Relaxed structures: IrGa2

Films of IrGa2 with (10-10) faces were cut to different thicknesses. Each has the bulk's composition, and bare surfaces. The in-plane lattice was held at the bulk's, and all atoms relaxed.

IrGa2 (P-62m), relaxed in r2SCAN:
{"group": "P-62m", "cell": {"a": 7.094, "c": 3.064}, "sites": [["Ga", "3f", 0, 0.3753, 0], ["Ga", "3g", 0, 0.7158, 0.5], ["Ir", "1a", 0, 0, 0], ["Ir", "2d", "1/3", "2/3", 0.5]]}

The (10-10) surface of IrGa2 (P-62m), 6.1 Å film, relaxed in r2SCAN:
9
Lattice="3.064 0 0 0 7.0932 0 0 0 17.6168" pbc="T T F"
Ga 0 1.997 6.525
Ir 1.532 0.034 6.901
Ga 1.532 4.63 6.963
Ga 1.532 1.616 8.808
Ir 0 3.612 8.808
Ga 0 6.275 8.808
Ir 1.532 0.034 10.716
Ga 1.532 4.63 10.654
Ga 0 1.997 11.091

The (10-10) surface of IrGa2 (P-62m), 6.1 Å film, relaxed in PBEsol:
9
Lattice="3.0355 0 0 0 7.091 0 0 0 17.6168" pbc="T T F"
Ga 0 2.009 6.522
Ir 1.518 0.03 6.9
Ga 1.518 4.626 6.944
Ga 1.518 1.609 8.808
Ir 0 3.614 8.808
Ga 0 6.266 8.808
Ir 1.518 0.03 10.717
Ga 1.518 4.626 10.673
Ga 0 2.009 11.094

The (10-10) surface of IrGa2 (P-62m), 12.3 Å film, relaxed in r2SCAN:
18
Lattice="3.064 0 0 0 7.0932 0 0 0 23.7573" pbc="T T F"
Ga 0 1.951 6.548
Ga 1.532 4.607 6.921
Ir 1.532 7.089 6.936
Ir 0 3.563 8.755
Ga 0 6.241 8.816
Ga 1.532 1.561 8.857
Ga 1.532 4.609 10.464
Ir 1.532 0.053 10.939
Ga 0 2.246 11.117
Ga 0 5.792 12.64
Ir 1.532 3.6 12.818
Ga 1.532 1.063 13.294
Ga 0 2.694 14.941
Ga 1.532 5.108 14.901
Ir 0 0.016 15.002
Ga 1.532 1.06 16.837
Ir 1.532 3.542 16.821
Ga 0 5.498 17.209

The (10-10) surface of IrGa2 (P-62m), 12.3 Å film, relaxed in PBEsol:
18
Lattice="3.0355 0 0 0 7.091 0 0 0 23.7573" pbc="T T F"
Ga 0 1.963 6.545
Ga 1.518 4.606 6.908
Ir 1.518 7.085 6.939
Ir 0 3.565 8.754
Ga 0 6.239 8.825
Ga 1.518 1.558 8.86
Ga 1.518 4.604 10.471
Ir 1.518 0.049 10.94
Ga 0 2.241 11.12
Ga 0 5.786 12.637
Ir 1.518 3.594 12.818
Ga 1.518 1.058 13.286
Ga 0 2.693 14.932
Ga 1.518 5.103 14.897
Ir 0 0.02 15.003
Ga 1.518 1.061 16.85
Ir 1.518 3.539 16.818
Ga 0 5.509 17.213

The (10-10) surface of IrGa2 (P-62m), 18.4 Å film, relaxed in r2SCAN:
27
Lattice="3.064 0 0 0 7.0932 0 0 0 29.8978" pbc="T T F"
Ga 0 1.941 6.539
Ga 1.532 4.599 6.928
Ir 1.532 7.081 6.925
Ga 1.532 1.551 8.848
Ir 0 3.552 8.765
Ga 0 6.226 8.806
Ga 1.532 4.582 10.487
Ir 1.532 0.019 10.897
Ga 0 2.236 11.112
Ga 0 5.782 12.641
Ir 1.532 3.583 12.863
Ga 1.532 1.045 13.226
Ir 0 0.021 14.949
Ga 0 2.701 14.949
Ga 1.532 5.095 14.949
Ga 1.532 1.045 16.672
Ir 1.532 3.583 17.035
Ga 0 5.782 17.257
Ga 0 2.236 18.786
Ir 1.532 0.019 19.001
Ga 1.532 4.582 19.411
Ga 1.532 1.551 21.049
Ir 0 3.552 21.133
Ga 0 6.226 21.092
Ga 1.532 4.599 22.97
Ir 1.532 7.081 22.973
Ga 0 1.941 23.359

The (10-10) surface of IrGa2 (P-62m), 18.4 Å film, relaxed in PBEsol:
27
Lattice="3.0355 0 0 0 7.091 0 0 0 29.8978" pbc="T T F"
Ga 0 1.956 6.534
Ga 1.518 4.597 6.913
Ir 1.518 7.077 6.929
Ir 0 3.557 8.768
Ga 0 6.225 8.813
Ga 1.518 1.55 8.85
Ga 1.518 4.58 10.498
Ir 1.518 0.019 10.899
Ga 0 2.232 11.115
Ga 0 5.777 12.639
Ir 1.518 3.578 12.864
Ga 1.518 1.044 13.224
Ir 0 0.015 14.949
Ga 0 2.701 14.949
Ga 1.518 5.086 14.949
Ga 1.518 1.044 16.674
Ir 1.518 3.578 17.034
Ga 0 5.777 17.259
Ga 0 2.232 18.783
Ir 1.518 0.019 18.999
Ga 1.518 4.58 19.4
Ga 1.518 1.55 21.047
Ir 0 3.557 21.13
Ga 0 6.225 21.085
Ga 1.518 4.597 22.985
Ir 1.518 7.077 22.969
Ga 0 1.956 23.364
